Relaxed structures: GeSe3

Biaxial strain was applied to GeSe3 in the (001) plane. Positive strain is tensile. The atoms and the rest of the lattice relaxed, so that the only stress is the imposed one.

GeSe3 (P21/m), -1.6% biaxial strain in the (001) plane, relaxed in r2SCAN+rVV10 (VASP):
{"group": "P2_1/m", "cell": {"a": 5.554, "b": 3.851, "c": 9.399, "beta": 105.83}, "sites": [["Ge", "2e", 0.1901, 0.75, 0.4105], ["Se", "2e", 0.1724, 0.25, 0.1637], ["Se", "2e", 0.2353, 0.75, 0.9348], ["Se", "2e", 0.2887, 0.25, 0.6032]]}

GeSe3 (P21/m), -1.6% biaxial strain in the (001) plane, relaxed in rev-vdW-DF2 (VASP):
{"group": "P2_1/m", "cell": {"a": 5.559, "b": 3.875, "c": 9.383, "beta": 106.61}, "sites": [["Ge", "2e", 0.1937, 0.75, 0.4117], ["Se", "2e", 0.179, 0.25, 0.1652], ["Se", "2e", 0.2381, 0.75, 0.9341], ["Se", "2e", 0.2942, 0.25, 0.6095]]}

GeSe3 (P21/m), -0.8% biaxial strain in the (001) plane, relaxed in r2SCAN+rVV10 (VASP):
{"group": "P2_1/m", "cell": {"a": 5.599, "b": 3.882, "c": 9.373, "beta": 106.31}, "sites": [["Ge", "2e", 0.1871, 0.75, 0.4114], ["Se", "2e", 0.1714, 0.25, 0.1641], ["Se", "2e", 0.2339, 0.75, 0.9366], ["Se", "2e", 0.288, 0.25, 0.6041]]}

GeSe3 (P21/m), -0.8% biaxial strain in the (001) plane, relaxed in rev-vdW-DF2 (VASP):
{"group": "P2_1/m", "cell": {"a": 5.604, "b": 3.907, "c": 9.356, "beta": 107.11}, "sites": [["Ge", "2e", 0.1906, 0.75, 0.4123], ["Se", "2e", 0.1781, 0.25, 0.1656], ["Se", "2e", 0.2366, 0.75, 0.936], ["Se", "2e", 0.2942, 0.25, 0.6102]]}

GeSe3 (P21/m), +0.8% biaxial strain in the (001) plane, relaxed in r2SCAN+rVV10 (VASP):
{"group": "P2_1/m", "cell": {"a": 5.689, "b": 3.945, "c": 9.322, "beta": 107.47}, "sites": [["Ge", "2e", 0.1791, 0.75, 0.4126], ["Se", "2e", 0.169, 0.25, 0.1658], ["Se", "2e", 0.2323, 0.75, 0.9412], ["Se", "2e", 0.2862, 0.25, 0.6064]]}

GeSe3 (P21/m), +0.8% biaxial strain in the (001) plane, relaxed in rev-vdW-DF2 (VASP):
{"group": "P2_1/m", "cell": {"a": 5.695, "b": 3.97, "c": 9.281, "beta": 107.61}, "sites": [["Ge", "2e", 0.2288, 0.75, 0.4136], ["Se", "2e", 0.0097, 0.75, 0.8334], ["Se", "2e", 0.2944, 0.25, 0.0606], ["Se", "2e", 0.3192, 0.25, 0.6118]]}

GeSe3 (P21/m), +1.6% biaxial strain in the (001) plane, relaxed in r2SCAN+rVV10 (VASP):
{"group": "P2_1/m", "cell": {"a": 5.734, "b": 3.976, "c": 9.283, "beta": 107.88}, "sites": [["Ge", "2e", 0.2378, 0.75, 0.4134], ["Se", "2e", 0.0015, 0.75, 0.8333], ["Se", "2e", 0.2879, 0.25, 0.0567], ["Se", "2e", 0.3235, 0.25, 0.608]]}

GeSe3 (P21/m), +1.6% biaxial strain in the (001) plane, relaxed in rev-vdW-DF2 (VASP):
{"group": "P2_1/m", "cell": {"a": 5.74, "b": 4.001, "c": 9.216, "beta": 107.51}, "sites": [["Ge", "2e", 0.2331, 0.75, 0.4141], ["Se", "2e", 0.0081, 0.75, 0.8326], ["Se", "2e", 0.2913, 0.25, 0.0585], ["Se", "2e", 0.3217, 0.25, 0.6131]]}

GeSe3 (P21/m), +1.6% biaxial strain in the (001) plane, other dimensions held, relaxed in r2SCAN+rVV10 (VASP):
{"group": "P2_1/m", "cell": {"a": 5.734, "b": 3.976, "c": 9.363, "beta": 107.11}, "sites": [["Ge", "2e", 0.1768, 0.75, 0.4129], ["Se", "2e", 0.1677, 0.25, 0.164], ["Se", "2e", 0.2293, 0.75, 0.9407], ["Se", "2e", 0.2826, 0.25, 0.6045]]}

GeSe3 (P21/m), +1.6% biaxial strain in the (001) plane, other dimensions held, relaxed in rev-vdW-DF2 (VASP):
{"group": "P2_1/m", "cell": {"a": 5.74, "b": 4.001, "c": 9.346, "beta": 107.84}, "sites": [["Ge", "2e", 0.1828, 0.75, 0.4139], ["Se", "2e", 0.175, 0.25, 0.1651], ["Se", "2e", 0.2309, 0.75, 0.9394], ["Se", "2e", 0.2897, 0.25, 0.6101]]}
